Relaxed structures: InGaAlAs3

In InGaAlAs3, every As atom was replaced by P or Sb. Each began in the structure of InGaAlAs3, and the atoms and the lattice relaxed within its symmetry.

InGaAlAs3 (C2221), relaxed in r2SCAN:
{"group": "C222_1", "cell": {"a": 5.832, "b": 17.365, "c": 5.816}, "sites": [["Al", "4b", 0, 0.2514, 0.25], ["As", "4a", 0.2291, 0.5, 0], ["As", "8c", 0.2381, 0.3287, 0.5167], ["Ga", "4b", 0, 0.4159, 0.75], ["In", "4b", 0, 0.0865, 0.75]]}

InGaAlAs3 (C2221), relaxed in PBEsol:
{"group": "C222_1", "cell": {"a": 5.82, "b": 17.327, "c": 5.806}, "sites": [["Al", "4b", 0, 0.2516, 0.25], ["As", "4a", 0.2301, 0.5, 0], ["As", "8c", 0.238, 0.3289, 0.5172], ["Ga", "4b", 0, 0.4162, 0.75], ["In", "4b", 0, 0.0868, 0.75]]}

InGaAlP3 (C2221), relaxed in r2SCAN:
{"group": "C222_1", "cell": {"a": 5.629, "b": 16.74, "c": 5.61}, "sites": [["Al", "4b", 0, 0.2514, 0.25], ["Ga", "4b", 0, 0.4158, 0.75], ["In", "4b", 0, 0.0866, 0.75], ["P", "4a", 0.2275, 0.5, 0], ["P", "8c", 0.2375, 0.3286, 0.5175]]}

InGaAlP3 (C2221), relaxed in PBEsol:
{"group": "C222_1", "cell": {"a": 5.611, "b": 16.686, "c": 5.595}, "sites": [["Al", "4b", 0, 0.2515, 0.25], ["Ga", "4b", 0, 0.4161, 0.75], ["In", "4b", 0, 0.0868, 0.75], ["P", "4a", 0.2285, 0.5, 0], ["P", "8c", 0.2373, 0.3288, 0.5178]]}

InGaAlSb3 (C2221), relaxed in PBEsol:
{"group": "C222_1", "cell": {"a": 6.272, "b": 18.711, "c": 6.262}, "sites": [["Al", "4b", 0, 0.2518, 0.25], ["Ga", "4b", 0, 0.4168, 0.75], ["In", "4b", 0, 0.0863, 0.75], ["Sb", "4a", 0.2328, 0.5, 0], ["Sb", "8c", 0.2397, 0.3301, 0.516]]}

InGaAlP3 (C2221), held on the lattice of InGaAlAs3, relaxed in r2SCAN:
{"group": "C222_1", "cell": {"a": 5.832, "b": 17.366, "c": 5.816}, "sites": [["Al", "4b", 0, 0.2508, 0.25], ["Ga", "4b", 0, 0.4153, 0.75], ["In", "4b", 0, 0.0859, 0.75], ["P", "4a", 0.2278, 0.5, 0], ["P", "8c", 0.2385, 0.3287, 0.5156]]}

InGaAlP3 (C2221), held on the lattice of InGaAlAs3, relaxed in PBEsol:
{"group": "C222_1", "cell": {"a": 5.82, "b": 17.327, "c": 5.806}, "sites": [["Al", "4b", 0, 0.2509, 0.25], ["Ga", "4b", 0, 0.4155, 0.75], ["In", "4b", 0, 0.086, 0.75], ["P", "4a", 0.2284, 0.5, 0], ["P", "8c", 0.2385, 0.3289, 0.5155]]}
